Relaxed structures: Pt2PdNiSi4

In Pt2PdNiSi4, every Pd atom was replaced by Ru, Ag or Ir. Each began in the structure of Pt2PdNiSi4, and the atoms and the lattice relaxed within its symmetry.

Pt2PdNiSi4 (Pm), relaxed in r2SCAN (VASP):
{"group": "Pm", "cell": {"a": 5.456, "b": 3.518, "c": 5.941, "beta": 90.05}, "sites": [["Ni", "1b", 0.4991, 0.5, 0.6962], ["Pd", "1a", 0.5017, 0, 0.317], ["Pt", "1a", 0.9984, 0, 0.195], ["Pt", "1b", 0.9971, 0.5, 0.8021], ["Si", "1a", 0.1891, 0, 0.5879], ["Si", "1a", 0.6674, 0, 0.9094], ["Si", "1b", 0.3308, 0.5, 0.0667], ["Si", "1b", 0.8164, 0.5, 0.4259]]}

Pt2PdNiSi4 (Pm), relaxed in BLYP (SIESTA):
{"group": "Pm", "cell": {"a": 5.656, "b": 3.606, "c": 6.128, "beta": 90.0}, "sites": [["Ni", "1b", 0.5055, 0.5, 0.7011], ["Pd", "1a", 0.4962, 0, 0.3143], ["Pt", "1a", 0.9922, 0, 0.1984], ["Pt", "1b", 0.0029, 0.5, 0.7969], ["Si", "1a", 0.1937, 0, 0.5883], ["Si", "1a", 0.6731, 0, 0.9089], ["Si", "1b", 0.3252, 0.5, 0.0672], ["Si", "1b", 0.8113, 0.5, 0.4248]]}

Pt2RuNiSi4 (Pm), relaxed in r2SCAN (VASP):
{"group": "Pm", "cell": {"a": 5.412, "b": 3.43, "c": 6.018, "beta": 90.51}, "sites": [["Ni", "1b", 0.5001, 0.5, 0.7004], ["Pt", "1a", 0.0017, 0, 0.1975], ["Pt", "1b", 0.0007, 0.5, 0.796], ["Ru", "1a", 0.5036, 0, 0.3098], ["Si", "1a", 0.1944, 0, 0.5769], ["Si", "1a", 0.6622, 0, 0.9239], ["Si", "1b", 0.3351, 0.5, 0.0719], ["Si", "1b", 0.8021, 0.5, 0.4237]]}

Pt2RuNiSi4 (Pm), relaxed in BLYP (SIESTA):
{"group": "Pm", "cell": {"a": 5.574, "b": 3.525, "c": 6.192, "beta": 90.58}, "sites": [["Ni", "1b", 0.5058, 0.5, 0.7039], ["Pt", "1a", 0.9967, 0, 0.2], ["Pt", "1b", 0.007, 0.5, 0.7907], ["Ru", "1a", 0.499, 0, 0.3085], ["Si", "1a", 0.1985, 0, 0.5777], ["Si", "1a", 0.6647, 0, 0.9238], ["Si", "1b", 0.3318, 0.5, 0.0733], ["Si", "1b", 0.7965, 0.5, 0.4222]]}

Pt2AgNiSi4 (Pm), relaxed in r2SCAN (VASP):
{"group": "Pm", "cell": {"a": 5.512, "b": 3.551, "c": 6.031, "beta": 90.44}, "sites": [["Ag", "1a", 0.5012, 0, 0.6795], ["Ni", "1b", 0.504, 0.5, 0.3087], ["Pt", "1a", 0.9943, 0, 0.8012], ["Pt", "1b", 0.9908, 0.5, 0.1949], ["Si", "1a", 0.1858, 0, 0.4023], ["Si", "1a", 0.6642, 0, 0.0934], ["Si", "1b", 0.3277, 0.5, 0.9502], ["Si", "1b", 0.832, 0.5, 0.5698]]}

Pt2AgNiSi4 (Pm), relaxed in PBEsol (VASP):
{"group": "Pm", "cell": {"a": 5.475, "b": 3.546, "c": 5.984, "beta": 90.42}, "sites": [["Ag", "1a", 0.5047, 0, 0.6784], ["Ni", "1b", 0.4993, 0.5, 0.3104], ["Pt", "1a", 0.9977, 0, 0.8043], ["Pt", "1b", 0.9881, 0.5, 0.193], ["Si", "1a", 0.1874, 0, 0.4004], ["Si", "1a", 0.6638, 0, 0.0964], ["Si", "1b", 0.3272, 0.5, 0.9455], ["Si", "1b", 0.8319, 0.5, 0.5716]]}

Pt2AgNiSi4 (Pm), relaxed in BLYP (SIESTA):
{"group": "Pm", "cell": {"a": 5.772, "b": 3.655, "c": 6.21, "beta": 90.69}, "sites": [["Ag", "1a", 0.4952, 0, 0.6809], ["Ni", "1b", 0.5162, 0.5, 0.3022], ["Pt", "1a", 0.9855, 0, 0.799], ["Pt", "1b", 0.9955, 0.5, 0.1993], ["Si", "1a", 0.1877, 0, 0.4001], ["Si", "1a", 0.6723, 0, 0.0962], ["Si", "1b", 0.319, 0.5, 0.9506], ["Si", "1b", 0.8287, 0.5, 0.5717]]}

Pt2IrNiSi4 (Pm), relaxed in r2SCAN (VASP):
{"group": "Pm", "cell": {"a": 5.411, "b": 3.51, "c": 5.941, "beta": 90.46}, "sites": [["Ir", "1a", 0.5012, 0, 0.3119], ["Ni", "1b", 0.4996, 0.5, 0.6992], ["Pt", "1a", 0.9989, 0, 0.1947], ["Pt", "1b", 0.0006, 0.5, 0.7981], ["Si", "1a", 0.1929, 0, 0.5853], ["Si", "1a", 0.6645, 0, 0.9145], ["Si", "1b", 0.3369, 0.5, 0.0733], ["Si", "1b", 0.8055, 0.5, 0.4232]]}

Pt2IrNiSi4 (Pm), relaxed in BLYP (SIESTA):
{"group": "Pm", "cell": {"a": 5.599, "b": 3.595, "c": 6.104, "beta": 90.53}, "sites": [["Ir", "1a", 0.4949, 0, 0.3116], ["Ni", "1b", 0.5058, 0.5, 0.7033], ["Pt", "1a", 0.9922, 0, 0.1956], ["Pt", "1b", 0.0082, 0.5, 0.7931], ["Si", "1a", 0.1967, 0, 0.585], ["Si", "1a", 0.6684, 0, 0.9139], ["Si", "1b", 0.3344, 0.5, 0.0757], ["Si", "1b", 0.7995, 0.5, 0.4219]]}
